Crystal record: IrNi4Ag3 (P3m1)

IrNi4Ag3 was modelled from IrCo4Ag3 (P3m1; itself made from Co by substitution) by replacing Co by Ni.

We optimised the atoms and lattice with plane-wave PBEsol in VASP, keeping the symmetry. We then ran r2SCAN (VASP) on the result. For comparison we relaxed it with the machine-learned potential PET-OMat-S.

Computing times, on virtual CPUs of a shared AMD EPYC server
Method | k-points | One run
PBEsol (VASP) | 16×16×2 | not given
r2SCAN (VASP) | 16×16×2 | not given
PET-OMat-S | n/a | under 1 s on 1 CPU
PBEsol+DMFT (w2dynamics) | 16×16×2 | 13 min on 16 CPUs
One run is the wall time to compute the 8-atom cell from scratch, at fixed geometry with those k-points, plus any analysis of its bands, orbitals and charges, which differs between methods. DMFT's k-points and times are for primitive cells, which can have fewer atoms, and one run covers its bands and all the iterations of its loop.

The density of states is a broadened average over interpolated bands, and can be 20% or more from the value at the Fermi level itself. The spins were started parallel, and another order may lie lower.

The crystal is trigonal (P3m1). Its primitive cell in extended XYZ format, in Å:
8
Lattice="2.6811 0 0 -1.3405 2.3219 0 0 0 17.1581" pbc="T T T"
Ni 0 1.548 1.562
Ni 1.341 0.774 3.403
Ni 0 1.548 5.256
Ni 1.341 0.774 7.138
Ag 1.341 0.774 11.576
Ag 0 1.548 14.037
Ag 1.341 0.774 16.518
Ir 0 1.548 9.142

At 0 K, PET-OMat-S finds no imaginary vibration at the zone centre. In PBEsol it is unstable against its elements.

Formation energy (eV/atom): PBEsol gives 0.193, PET-OMat-S gives 0.189
Spin moment per atom (μB): PBEsol gives 0.36, r2SCAN gives 0.44
Volume per atom (Å³): PBEsol gives 13.35, PET-OMat-S gives 13.95
Bulk modulus (GPa): PET-OMat-S gives 152
Density of states at E_F (states/eV per atom): PBEsol gives 1.28, r2SCAN gives 0.79

It has no band gap in PBEsol, and the states at the Fermi level are mainly Ni d. Dynamical mean-field theory (PBEsol+DMFT in w2dynamics; U = 8.5 eV and J = 0.93 eV on Ni d) describes the paramagnet at 600 K. Such results depend on U and J. The paramagnet is a Fermi liquid. It has a mass enhancement of 2.3 and no large unscreened d moment.